Relaxed structures from a DFT study of Ta on Zn's site in ZnO (P63mc)

They can include metastable forms, forms that only their symmetry keeps from distorting, and reference structures, such as a clean host or a free molecule. Many lattices were held, and may come from another functional.

A supercell with the defect (36 O, 1 Ta and 35 Zn atoms, charge +3), relaxed in r2SCAN:
72
Lattice="9.7223 0 0 4.8612 8.4198 0 0 0 10.4402" pbc="T T T"
Zn 3.357 1.918 0.029
Zn 6.372 1.918 0.029
Zn 8.011 4.756 0.028
Zn 11.441 4.756 0.028
Zn 6.503 7.368 0.028
Zn 12.949 7.368 0.028
Zn 9.726 7.487 0.02
O 9.719 1.869 1.834
O 3.224 1.87 1.97
O 6.492 1.87 1.97
O 4.858 4.676 1.952
O 8.105 4.663 1.97
O 11.334 4.663 1.97
O 6.471 7.494 1.97
O 9.719 7.482 1.98
O 12.968 7.494 1.97
Zn 4.857 0.926 2.625
Zn 3.254 3.749 2.628
Zn 6.461 3.749 2.627
Zn 4.857 6.527 2.627
Zn 8.104 6.549 2.624
Zn 11.333 6.549 2.624
Zn 1.73 0.867 2.708
Zn 7.985 0.867 2.708
Zn 9.718 3.871 2.708
O 1.613 0.944 4.636
O 4.863 0.939 4.584
O 8.114 0.944 4.636
O 3.245 3.746 4.586
O 6.482 3.746 4.586
O 9.725 3.733 4.636
O 4.864 6.548 4.586
O 8.104 6.551 4.584
O 11.346 6.551 4.583
Zn 3.271 1.892 5.219
Zn 6.458 1.892 5.219
Zn 4.865 4.68 5.219
Zn 8.076 4.695 5.218
Zn 11.375 4.695 5.218
Zn 6.482 7.455 5.218
Zn 9.726 7.487 5.205
Zn 12.969 7.455 5.218
Zn 9.726 1.874 5.258
O 3.25 1.879 7.209
O 6.467 1.879 7.209
O 4.858 4.675 7.197
O 8.084 4.681 7.208
O 11.355 4.681 7.209
O 6.476 7.466 7.208
O 9.72 7.482 7.183
O 12.964 7.466 7.208
O 9.719 1.869 7.32
Zn 1.665 0.904 7.655
Zn 8.05 0.904 7.654
Zn 9.719 3.795 7.655
Zn 4.857 0.916 7.797
Zn 3.252 3.748 7.81
Zn 6.463 3.748 7.811
Zn 4.858 6.527 7.81
Zn 8.113 6.554 7.797
Zn 11.325 6.554 7.797
O 4.864 0.919 9.788
O 1.555 0.977 9.845
O 8.172 0.977 9.844
O 3.23 3.737 9.801
O 6.497 3.737 9.801
O 9.725 3.666 9.845
O 4.864 6.566 9.801
O 8.121 6.561 9.787
O 11.329 6.561 9.788
Ta 9.726 1.874 10.402
Zn 4.865 4.68 10.424

A supercell with the defect (96 O, 1 Ta and 95 Zn atoms, charge +3), relaxed in r2SCAN:
192
Lattice="12.9631 0 0 6.4815 11.2264 0 0 0 15.6603" pbc="T T T"
Zn 3.387 1.921 0.031
Zn 9.581 1.919 0.03
Zn 11.229 4.777 0.03
Zn 14.7 4.778 0.031
Zn 12.964 7.507 0.003
Zn 8.132 10.143 0.03
Zn 17.796 10.144 0.03
Zn 11.364 10.279 0.003
Zn 14.565 10.279 0.003
O 12.963 1.871 1.802
O 3.228 1.874 1.97
O 6.481 1.873 1.959
O 9.735 1.874 1.97
O 4.854 4.673 1.959
O 8.108 4.674 1.959
O 11.345 4.664 1.97
O 14.58 4.664 1.97
O 6.481 7.492 1.959
O 9.72 7.483 1.959
O 12.963 7.476 1.975
O 16.205 7.483 1.959
O 8.092 10.3 1.97
O 11.336 10.294 1.975
O 14.589 10.294 1.974
O 17.834 10.3 1.97
Zn 4.884 0.93 2.628
Zn 8.078 0.93 2.627
Zn 6.48 3.746 2.606
Zn 3.259 3.752 2.644
Zn 9.702 3.752 2.644
Zn 4.865 6.545 2.606
Zn 8.097 6.546 2.606
Zn 11.334 6.571 2.627
Zn 14.59 6.571 2.627
Zn 6.48 9.333 2.645
Zn 9.737 9.337 2.627
Zn 16.187 9.337 2.627
Zn 12.962 9.354 2.613
Zn 1.739 0.866 2.703
Zn 11.223 0.866 2.704
Zn 12.962 3.879 2.703
O 1.606 0.945 4.614
O 4.852 0.941 4.589
O 8.113 0.942 4.589
O 11.359 0.946 4.615
O 3.233 3.738 4.601
O 6.482 3.743 4.576
O 9.73 3.739 4.601
O 12.963 3.726 4.614
O 11.343 6.538 4.589
O 14.584 6.538 4.589
O 4.861 6.55 4.576
O 8.103 6.55 4.576
O 6.482 9.366 4.601
O 9.713 9.362 4.589
O 12.964 9.356 4.582
O 16.214 9.363 4.589
Zn 6.482 1.877 5.223
Zn 4.868 4.683 5.221
Zn 8.096 4.683 5.221
Zn 6.482 7.478 5.221
Zn 9.72 7.483 5.223
Zn 12.964 7.487 5.223
Zn 16.208 7.484 5.223
Zn 11.345 10.291 5.223
Zn 14.583 10.291 5.223
Zn 3.251 1.878 5.263
Zn 9.714 1.878 5.264
Zn 12.964 1.873 5.304
Zn 11.333 4.684 5.263
Zn 14.594 4.684 5.263
Zn 8.102 10.281 5.264
Zn 17.826 10.282 5.264
O 3.23 1.867 7.231
O 6.48 1.872 7.195
O 9.731 1.868 7.232
O 4.858 4.677 7.194
O 8.102 4.677 7.194
O 11.349 4.671 7.231
O 14.574 4.671 7.231
O 6.48 7.486 7.194
O 9.72 7.484 7.195
O 12.961 7.482 7.195
O 16.203 7.484 7.195
O 8.1 10.301 7.232
O 11.34 10.291 7.194
O 14.584 10.292 7.194
O 17.825 10.302 7.232
O 12.962 1.871 7.269
Zn 4.868 0.931 7.825
Zn 8.093 0.931 7.825
Zn 3.248 3.747 7.835
Zn 6.48 3.744 7.82
Zn 9.712 3.748 7.835
Zn 4.861 6.548 7.82
Zn 8.099 6.548 7.82
Zn 11.341 6.557 7.825
Zn 14.582 6.557 7.825
Zn 6.481 9.345 7.835
Zn 9.729 9.351 7.825
Zn 12.962 9.355 7.814
Zn 16.195 9.351 7.825
Zn 1.625 0.932 7.886
Zn 11.336 0.933 7.886
Zn 12.961 3.749 7.885
O 4.866 0.933 9.808
O 8.098 0.933 9.808
O 3.247 3.746 9.82
O 6.482 3.743 9.801
O 9.716 3.746 9.82
O 4.861 6.549 9.801
O 8.103 6.55 9.801
O 11.344 6.555 9.808
O 14.583 6.555 9.808
O 6.482 9.348 9.82
O 9.728 9.354 9.808
O 12.964 9.356 9.795
O 16.199 9.354 9.808
O 1.62 0.936 9.892
O 11.343 0.936 9.892
O 12.963 3.742 9.891
Zn 3.275 1.884 10.421
Zn 6.482 1.877 10.416
Zn 9.689 1.884 10.421
Zn 12.964 1.871 10.449
Zn 4.874 4.686 10.422
Zn 8.089 4.686 10.423
Zn 11.315 4.701 10.422
Zn 14.612 4.701 10.421
Zn 6.482 7.47 10.423
Zn 9.719 7.482 10.417
Zn 12.964 7.494 10.415
Zn 16.209 7.482 10.416
Zn 8.109 10.255 10.421
Zn 11.351 10.287 10.415
Zn 14.576 10.287 10.415
Zn 17.819 10.255 10.421
O 3.262 1.881 12.433
O 6.481 1.877 12.405
O 9.7 1.882 12.433
O 4.867 4.681 12.411
O 8.095 4.681 12.411
O 11.322 4.688 12.434
O 14.603 4.688 12.432
O 6.481 7.475 12.411
O 9.717 7.48 12.406
O 12.963 7.486 12.403
O 16.209 7.48 12.405
O 8.102 10.265 12.433
O 11.345 10.288 12.403
O 14.58 10.289 12.403
O 17.823 10.264 12.432
O 12.962 1.869 12.583
Zn 1.679 0.9 12.863
Zn 11.282 0.899 12.862
Zn 12.963 3.808 12.863
Zn 4.888 0.92 13.015
Zn 8.074 0.92 13.015
Zn 6.481 3.742 13.024
Zn 3.267 3.756 13.026
Zn 9.694 3.756 13.027
Zn 4.861 6.547 13.024
Zn 8.101 6.547 13.024
Zn 11.341 6.578 13.015
Zn 14.584 6.577 13.015
Zn 6.481 9.323 13.026
Zn 9.748 9.338 13.015
Zn 16.177 9.337 13.015
Zn 12.963 9.354 13.023
O 4.867 0.917 15.006
O 8.098 0.917 15.006
O 3.231 3.736 15.021
O 6.483 3.732 15.013
O 9.735 3.735 15.022
O 4.854 6.554 15.013
O 8.111 6.554 15.014
O 11.357 6.562 15.006
O 14.571 6.562 15.006
O 6.482 9.369 15.021
O 9.742 9.361 15.006
O 12.964 9.355 15.01
O 16.186 9.361 15.006
O 1.561 0.973 15.064
O 11.404 0.971 15.064
O 12.966 3.671 15.064
Zn 6.483 1.868 15.644
Ta 12.964 1.871 15.591
Zn 4.886 4.692 15.645
Zn 8.079 4.692 15.646
Zn 6.483 7.458 15.646
Zn 9.726 7.486 15.644
Zn 16.202 7.486 15.644

A supercell with the defect (36 O, 1 Ta and 35 Zn atoms, charge +3), relaxed in HSE06 with r2SCAN's correction to the forces for the k-mesh:
72
Lattice="9.7644 0 0 4.8822 8.4562 0 0 0 10.4873" pbc="T T T"
Zn 3.372 1.93 0.03
Zn 6.399 1.929 0.029
Zn 8.043 4.773 0.029
Zn 11.493 4.775 0.03
Zn 6.527 7.399 0.029
Zn 13.006 7.398 0.029
Zn 9.767 7.518 0.017
O 9.762 1.877 1.831
O 3.24 1.878 1.98
O 6.519 1.878 1.979
O 4.88 4.696 1.963
O 8.14 4.685 1.979
O 11.384 4.685 1.98
O 6.5 7.524 1.979
O 9.762 7.515 1.988
O 13.023 7.524 1.979
Zn 4.879 0.928 2.637
Zn 3.268 3.766 2.641
Zn 6.49 3.766 2.64
Zn 4.879 6.555 2.64
Zn 8.142 6.579 2.636
Zn 11.381 6.579 2.637
Zn 1.746 0.866 2.717
Zn 8.011 0.866 2.716
Zn 9.761 3.897 2.717
O 4.884 0.941 4.606
O 8.146 0.945 4.65
O 3.258 3.761 4.609
O 6.509 3.76 4.609
O 9.766 3.751 4.65
O 4.884 6.576 4.609
O 8.138 6.578 4.605
O 11.394 6.578 4.605
O 1.622 0.945 4.65
Zn 3.284 1.899 5.242
Zn 6.485 1.899 5.241
Zn 4.885 4.7 5.244
Zn 8.11 4.714 5.241
Zn 11.424 4.714 5.241
Zn 6.51 7.486 5.242
Zn 9.766 7.518 5.232
Zn 13.024 7.486 5.241
Zn 9.767 1.881 5.26
O 3.262 1.886 7.242
O 6.498 1.885 7.242
O 4.881 4.697 7.234
O 8.124 4.7 7.242
O 11.401 4.701 7.242
O 6.506 7.504 7.242
O 9.762 7.515 7.221
O 13.019 7.504 7.242
O 9.763 1.878 7.334
Zn 1.667 0.913 7.686
Zn 8.092 0.913 7.686
Zn 9.762 3.805 7.686
Zn 4.879 0.922 7.833
Zn 3.266 3.764 7.844
Zn 6.494 3.764 7.844
Zn 4.88 6.56 7.844
Zn 8.147 6.583 7.834
Zn 11.375 6.583 7.833
O 4.884 0.926 9.837
O 3.245 3.753 9.848
O 6.524 3.753 9.847
O 4.884 6.594 9.847
O 8.151 6.586 9.838
O 11.381 6.587 9.837
O 1.546 0.99 9.897
O 8.224 0.991 9.897
O 9.767 3.663 9.897
Ta 9.768 1.882 10.457
Zn 4.885 4.701 10.473

A supercell with the defect (36 O, 1 Ta and 35 Zn atoms, charge +3), relaxed in PBEsol with r2SCAN's correction to the forces for the k-mesh:
72
Lattice="9.708 0 0 4.854 8.4074 0 0 0 10.449" pbc="T T T"
Zn 3.352 1.918 0.032
Zn 6.365 1.917 0.03
Zn 8 4.748 0.03
Zn 11.426 4.748 0.032
Zn 6.493 7.358 0.029
Zn 12.932 7.358 0.03
Zn 9.712 7.476 0.022
O 9.704 1.866 1.838
O 3.219 1.867 1.972
O 6.482 1.868 1.971
O 4.85 4.668 1.953
O 8.091 4.656 1.971
O 11.316 4.655 1.972
O 6.461 7.482 1.97
O 9.705 7.471 1.98
O 12.949 7.481 1.971
Zn 4.849 0.924 2.628
Zn 3.248 3.743 2.632
Zn 6.451 3.743 2.632
Zn 4.85 6.517 2.631
Zn 8.092 6.539 2.627
Zn 11.316 6.539 2.627
Zn 1.724 0.866 2.71
Zn 7.972 0.865 2.71
Zn 9.702 3.862 2.711
O 1.611 0.943 4.636
O 4.857 0.938 4.586
O 8.103 0.943 4.635
O 3.241 3.74 4.589
O 6.474 3.74 4.59
O 9.711 3.728 4.636
O 4.857 6.54 4.589
O 8.092 6.541 4.586
O 11.33 6.542 4.586
Zn 3.265 1.889 5.224
Zn 6.451 1.889 5.225
Zn 4.858 4.674 5.222
Zn 8.067 4.687 5.225
Zn 11.358 4.688 5.224
Zn 6.474 7.447 5.224
Zn 12.95 7.446 5.224
Zn 9.712 7.476 5.21
Zn 9.712 1.872 5.263
O 3.244 1.875 7.213
O 6.457 1.875 7.213
O 4.851 4.668 7.199
O 8.073 4.673 7.213
O 11.337 4.674 7.213
O 6.467 7.456 7.212
O 9.705 7.471 7.186
O 12.944 7.455 7.212
O 9.704 1.865 7.321
Zn 1.661 0.904 7.674
Zn 8.039 0.903 7.673
Zn 9.705 3.787 7.673
Zn 4.849 0.914 7.805
Zn 3.247 3.742 7.816
Zn 6.454 3.741 7.816
Zn 4.85 6.518 7.816
Zn 8.101 6.544 7.804
Zn 11.307 6.544 7.804
O 4.857 0.918 9.794
O 8.157 0.974 9.85
O 3.227 3.732 9.804
O 6.488 3.732 9.804
O 4.857 6.556 9.804
O 8.109 6.551 9.793
O 11.313 6.551 9.793
O 1.556 0.975 9.85
O 9.712 3.664 9.85
Ta 9.711 1.871 10.414
Zn 4.858 4.674 10.436
